Sr2Nb2Se7 (Cmc21)

Sr2Nb2Se7 was derived from Sr2Nb2O7 (Cmc21) by replacing O by Se.

How was it computed?
Structure relaxed by PBEsol in our DFT code. Also run on that structure: the hybrid HSE06 (VASP). Relaxed separately: r2SCAN (our DFT code).

Computing times, on virtual CPUs of a shared AMD EPYC server
Method | k-points | One run
PBEsol (our DFT code) | 5×4×5 | 2.6 min on 2 CPUs
r2SCAN (our DFT code) | 5×4×5 | 74 s on 4 CPUs
r2SCAN50 (our DFT code) | 3×2×3 | 3.6 min on 6 CPUs
HSE06 (VASP) | 3×2×3 | not given
One run is the wall time to compute the 22-atom cell from scratch, at fixed geometry with those k-points, plus any analysis of its bands, orbitals and charges, which differs between methods.

A machine-learned potential finds that this structure, once disturbed, distorts and gains at least 48 meV per atom. A review of the runs doubts the band gap from r2SCAN (our DFT code), as this method may have relaxed the cell to another structure than the given one.

Where are the atoms?
data_Sr2Nb2Se7
_symmetry_space_group_name_H-M 'Cmc21'
_symmetry_Int_Tables_number 36
_cell_length_a 5.028
_cell_length_b 32.074
_cell_length_c 6.993
_cell_angle_alpha 90
_cell_angle_beta 90
_cell_angle_gamma 90
loop_
_atom_site_label
_atom_site_fract_x
_atom_site_fract_y
_atom_site_fract_z
Se1 0 0.0545 0.5192
Se2 0 0.1423 0.9617
Se3 0 0.2694 0.3033
Se4 0 0.6979 0.3011
Se5 0 0.372 0.1378
Se6 0 0.5921 0.168
Se7 0 0.4846 0.3123
Sr1 0 0.042 0.059
Sr2 0 0.1926 0.5811
Nb1 0 0.333 0.4928
Nb2 0 0.5588 0.482

What does the calculation predict?
Method | Band gap (eV) | Formation energy (eV/atom) | Volume per atom (Å³) | Harmonic-mean hole mass (m_e)
PBEsol | 0.00 | −1.055 | 25.63 | n/a
HSE06 | 0.33 | n/a | n/a | n/a
r2SCAN | 0.63 | −1.257 | 28.00 | 1.32

It has no band gap in PBEsol. r2SCAN50 typically makes a semiconductor's gap 2.2 eV too wide. The hybrid r2SCAN50 in our DFT code disagrees on the band gap, giving 2.20 eV. The machine-learned potential MACE-MPA-0 has no result, as it relaxes the crystal to another structure.

What is known of its stability?
At 0 K, PBEsol finds it unstable, with imaginary vibration at the zone centre (down to 77i cm⁻¹).